Relaxed structures: In3Cu5O4

Hydrostatic pressure was applied to In3Cu5O4. The atoms and the lattice relaxed at each pressure.

In3Cu5O4 (Pm), unstable to distortion according to a learned potential, relaxed in PBE (VASP):
{"group": "Pm", "cell": {"a": 5.058, "b": 6.838, "c": 6.226, "beta": 102.28}, "sites": [["Cu", "1a", 0.3461, 0, 0.716], ["Cu", "1a", 0.3535, 0, 0.2002], ["Cu", "1b", 0.1461, 0.5, 0.7715], ["Cu", "2c", 0.6919, 0.2529, 0.5252], ["In", "1b", 0.2564, 0.5, 0.2809], ["In", "2c", 0.7622, 0.2422, 0.0168], ["O", "1a", 0.1434, 0, 0.9219], ["O", "1a", 0.5457, 0, 0.4938], ["O", "1b", 0.4596, 0.5, 0.9838], ["O", "1b", 0.8408, 0.5, 0.5478]]}

In3Cu5O4 (Pm), at 1.5 GPa, relaxed in PBE (VASP):
{"group": "Pm", "cell": {"a": 5.288, "b": 6.743, "c": 5.783, "beta": 111.53}, "sites": [["Cu", "1a", 0.2834, 0, 0.0525], ["Cu", "1a", 0.2889, 0, 0.5641], ["Cu", "1b", 0.171, 0.5, 0.8455], ["Cu", "2c", 0.7424, 0.2258, 0.5663], ["In", "1b", 0.3225, 0.5, 0.3933], ["In", "2c", 0.7793, 0.2417, 0.0752], ["O", "1a", 0.0471, 0, 0.7238], ["O", "1a", 0.5237, 0, 0.389], ["O", "1b", 0.5162, 0.5, 0.0827], ["O", "1b", 0.8038, 0.5, 0.6661]]}

In3Cu5O4 (Pm), at 3 GPa, relaxed in PBE (VASP):
{"group": "Pm", "cell": {"a": 5.251, "b": 6.581, "c": 5.729, "beta": 110.42}, "sites": [["Cu", "1a", 0.2818, 0, 0.0389], ["Cu", "1a", 0.2843, 0, 0.5491], ["Cu", "1b", 0.1787, 0.5, 0.8604], ["Cu", "2c", 0.7352, 0.2275, 0.563], ["In", "1b", 0.3123, 0.5, 0.406], ["In", "2c", 0.7875, 0.2412, 0.0752], ["O", "1a", 0.0415, 0, 0.7134], ["O", "1a", 0.5244, 0, 0.3731], ["O", "1b", 0.5208, 0.5, 0.0976], ["O", "1b", 0.8109, 0.5, 0.6851]]}

In3Cu5O4 (Pm), at 4.5 GPa, relaxed in PBE (VASP):
{"group": "Pm", "cell": {"a": 5.232, "b": 6.417, "c": 5.68, "beta": 109.4}, "sites": [["Cu", "1a", 0.2791, 0, 0.5342], ["Cu", "1a", 0.2804, 0, 0.0258], ["Cu", "1b", 0.1875, 0.5, 0.8754], ["Cu", "2c", 0.7284, 0.229, 0.561], ["In", "1b", 0.3011, 0.5, 0.417], ["In", "2c", 0.794, 0.2405, 0.075], ["O", "1a", 0.0364, 0, 0.7037], ["O", "1a", 0.5246, 0, 0.3581], ["O", "1b", 0.5259, 0.5, 0.1127], ["O", "1b", 0.8204, 0.5, 0.7012]]}
